Relaxed structures: Sr4Au2N

In Sr4Au2N, every Au atom was replaced by Cu, As or Ag. Each began in the structure of Sr4Au2N, and the atoms and the lattice relaxed within its symmetry.

Sr4Au2N (I4/mmm), relaxed in r2SCAN+SOC:
{"group": "I4/mmm", "cell": {"a": 5.091, "c": 15.82}, "sites": [["Au", "4e", 0, 0, 0.3658], ["N", "2a", 0, 0, 0], ["Sr", "4c", 0, 0.5, 0], ["Sr", "4e", 0, 0, 0.1658]]}

Sr4Cu2N (I4/mmm), unstable to distortion according to a learned potential, relaxed in PBEsol:
{"group": "I4/mmm", "cell": {"a": 5.088, "c": 15.304}, "sites": [["Cu", "4e", 0, 0, 0.3705], ["N", "2a", 0, 0, 0], ["Sr", "4c", 0, 0.5, 0], ["Sr", "4e", 0, 0, 0.1687]]}

Sr4Cu2N (I4/mmm), unstable to distortion according to a learned potential, relaxed in r2SCAN+SOC:
{"group": "I4/mmm", "cell": {"a": 5.145, "c": 15.516}, "sites": [["Cu", "4e", 0, 0, 0.3689], ["N", "2a", 0, 0, 0], ["Sr", "4c", 0, 0.5, 0], ["Sr", "4e", 0, 0, 0.1681]]}

Sr4As2N (I4/mmm), relaxed in PBEsol:
{"group": "I4/mmm", "cell": {"a": 4.897, "c": 15.994}, "sites": [["As", "4e", 0, 0, 0.3644], ["N", "2a", 0, 0, 0], ["Sr", "4c", 0, 0.5, 0], ["Sr", "4e", 0, 0, 0.1698]]}

Sr4As2N (I4/mmm), relaxed in r2SCAN+SOC:
{"group": "I4/mmm", "cell": {"a": 4.942, "c": 16.194}, "sites": [["As", "4e", 0, 0, 0.3639], ["N", "2a", 0, 0, 0], ["Sr", "4c", 0, 0.5, 0], ["Sr", "4e", 0, 0, 0.1698]]}

Sr4Ag2N (I4/mmm), relaxed in PBEsol:
{"group": "I4/mmm", "cell": {"a": 5.103, "c": 15.966}, "sites": [["Ag", "4e", 0, 0, 0.3644], ["N", "2a", 0, 0, 0], ["Sr", "4c", 0, 0.5, 0], ["Sr", "4e", 0, 0, 0.1635]]}

Sr4Ag2N (I4/mmm), relaxed in r2SCAN+SOC:
{"group": "I4/mmm", "cell": {"a": 5.165, "c": 16.134}, "sites": [["Ag", "4e", 0, 0, 0.3637], ["N", "2a", 0, 0, 0], ["Sr", "4c", 0, 0.5, 0], ["Sr", "4e", 0, 0, 0.1632]]}

Sr4As2N (I4/mmm), held on the lattice of Sr4Au2N, relaxed in r2SCAN:
{"group": "I4/mmm", "cell": {"a": 5.107, "c": 15.825}, "sites": [["As", "4e", 0, 0, 0.3658], ["N", "2a", 0, 0, 0], ["Sr", "4c", 0, 0.5, 0], ["Sr", "4e", 0, 0, 0.1685]]}

Sr4As2N (I4/mmm), held on the lattice of Sr4Au2N, relaxed in PBEsol:
{"group": "I4/mmm", "cell": {"a": 5.051, "c": 15.664}, "sites": [["As", "4e", 0, 0, 0.3664], ["N", "2a", 0, 0, 0], ["Sr", "4c", 0, 0.5, 0], ["Sr", "4e", 0, 0, 0.1686]]}

Sr4As2N (I4/mmm), held on the lattice of Sr4Au2N, relaxed in r2SCAN+SOC:
{"group": "I4/mmm", "cell": {"a": 5.091, "c": 15.82}, "sites": [["As", "4e", 0, 0, 0.3656], ["N", "2a", 0, 0, 0], ["Sr", "4c", 0, 0.5, 0], ["Sr", "4e", 0, 0, 0.1686]]}
